Relaxed structures: MgZrF6

The Mg and Zr atoms of MgZrF6 were arranged in different patterns on the sites that they share. All patterns used one cell of 16 atoms with 4 of these sites, and the atoms and the lattice relaxed.

MgZrF6 (Fm-3m), relaxed in HSE06:
{"group": "Fm-3m", "cell": {"a": 7.991}, "sites": [["F", "24e", 0, 0, 0.2488], ["Mg", "4a", 0, 0, 0], ["Zr", "4b", 0, 0, 0.5]]}

MgZrF6 (Fm-3m), relaxed in PBEsol:
{"group": "Fm-3m", "cell": {"a": 7.989}, "sites": [["F", "24e", 0, 0, 0.2488], ["Mg", "4a", 0, 0, 0], ["Zr", "4b", 0, 0, 0.5]]}

MgZrF6 (P4/mmm), P4/mmm order with 67% unlike pairs, relaxed in HSE06:
{"group": "P4/mmm", "cell": {"a": 5.668, "c": 4.054}, "sites": [["F", "1a", 0, 0, 0], ["F", "1c", 0.5, 0.5, 0], ["F", "4k", 0.2529, 0.2529, 0.5], ["Mg", "1b", 0, 0, 0.5], ["Zr", "1d", 0.5, 0.5, 0.5]]}

MgZrF6 (P4/mmm), P4/mmm order with 67% unlike pairs, relaxed in PBEsol:
{"group": "P4/mmm", "cell": {"a": 5.669, "c": 4.049}, "sites": [["F", "1a", 0, 0, 0], ["F", "1c", 0.5, 0.5, 0], ["F", "4k", 0.2529, 0.2529, 0.5], ["Mg", "1b", 0, 0, 0.5], ["Zr", "1d", 0.5, 0.5, 0.5]]}

MgZrF6 (P4/mmm), P4/mmm order with 67% unlike pairs, relaxed in r2SCAN:
{"group": "P4/mmm", "cell": {"a": 5.655, "c": 4.055}, "sites": [["F", "1a", 0, 0, 0], ["F", "1c", 0.5, 0.5, 0], ["F", "4k", 0.2517, 0.2517, 0.5], ["Mg", "1b", 0, 0, 0.5], ["Zr", "1d", 0.5, 0.5, 0.5]]}

MgZrF6 (P4/mmm), P4/mmm order with 33% unlike pairs, relaxed in HSE06:
{"group": "P4/mmm", "cell": {"a": 4.069, "c": 8.129}, "sites": [["F", "2e", 0, 0.5, 0.5], ["F", "2f", 0, 0.5, 0], ["F", "2g", 0, 0, 0.2352], ["Mg", "1b", 0, 0, 0.5], ["Zr", "1a", 0, 0, 0]]}

MgZrF6 (P4/mmm), P4/mmm order with 33% unlike pairs, relaxed in PBEsol:
{"group": "P4/mmm", "cell": {"a": 4.064, "c": 8.133}, "sites": [["F", "2e", 0, 0.5, 0.5], ["F", "2f", 0, 0.5, 0], ["F", "2g", 0, 0, 0.236], ["Mg", "1b", 0, 0, 0.5], ["Zr", "1a", 0, 0, 0]]}

MgZrF6 (P4/mmm), P4/mmm order with 33% unlike pairs, relaxed in r2SCAN:
{"group": "P4/mmm", "cell": {"a": 4.07, "c": 8.058}, "sites": [["F", "2e", 0, 0.5, 0.5], ["F", "2f", 0, 0.5, 0], ["F", "2g", 0, 0, 0.2617], ["Mg", "1a", 0, 0, 0], ["Zr", "1b", 0, 0, 0.5]]}
